Computed properties of AlGa3Sb2Bi2 (Fmm2)

This crystal was derived from Ga2SbBi (P-4m2) by replacing 25% of the Ga by Al in an ordered pattern.

Our DFT code relaxed the cell in r2SCAN, with our DFT code's soft PAW datasets, plane waves to 500 eV, Gaussian smearing of 0.1 eV. A copy was also relaxed with PBEsol (our DFT code) and the machine-learned potential MACE-MPA-0.

Computing times, on virtual CPUs of a shared AMD EPYC server
Method | k-points | One run
r2SCAN (our DFT code) | 7×7×7 | 3.2 min on 1 CPU
PBEsol (our DFT code) | 7×7×7 | 1.8 min on 1 CPU
MS0 (VASP) | 7×7×7 | not given
HSE06 (our DFT code) | 7×7×7 | 2.1 min on 12 CPUs
MACE-MPA-0 | n/a | under 1 s on 1 CPU
One run is the wall time to compute the 8-atom cell from scratch, at fixed geometry with those k-points, plus any analysis of its bands, orbitals and charges, which differs between methods.

The density of states is a broadened average over interpolated bands, and can be 20% or more from the value at the Fermi level itself.

Property | Method and value
Formation energy (eV/atom) | r2SCAN gives −0.122, PBEsol gives −0.019, MACE-MPA-0 gives −0.069
Volume per atom (Å³) | r2SCAN gives 30.51, PBEsol gives 30.21, MACE-MPA-0 gives 31.28
Bulk modulus (GPa) | PBEsol gives 47, MACE-MPA-0 gives 48
Density of states within 0.4 eV of E_F (states/eV per atom) | r2SCAN gives 0.04, PBEsol gives 0.07
Shear modulus (GPa) | PBEsol gives 26, MACE-MPA-0 gives 21
Debye temperature from elasticity (K) | PBEsol gives 217, MACE-MPA-0 gives 198

It has no band gap in r2SCAN, and the states at the Fermi level are mainly Bi p and Sb p. It has none in HSE06 either.

At 0 K, r2SCAN finds no imaginary vibration at the zone centre. Its r2SCAN energy of mixing from Ga2SbBi and Al2SbBi in the P-4m2 structure is +4 meV/atom.

The crystal is orthorhombic (Fmm2). Its primitive cell in extended XYZ format, in Å:
8
Lattice="-4.4167 4.4145 0 -4.4167 -4.4145 0 4.4167 0 6.2594" pbc="T T T"
Al -4.417 -2.207 1.616
Ga -4.417 2.207 1.606
Ga 2.208 0 4.65
Ga -2.208 0 4.65
Sb -2.197 -2.207 3.132
Sb -2.22 2.207 3.132
Bi 0 4.411 6.256
Bi 0 0.004 6.256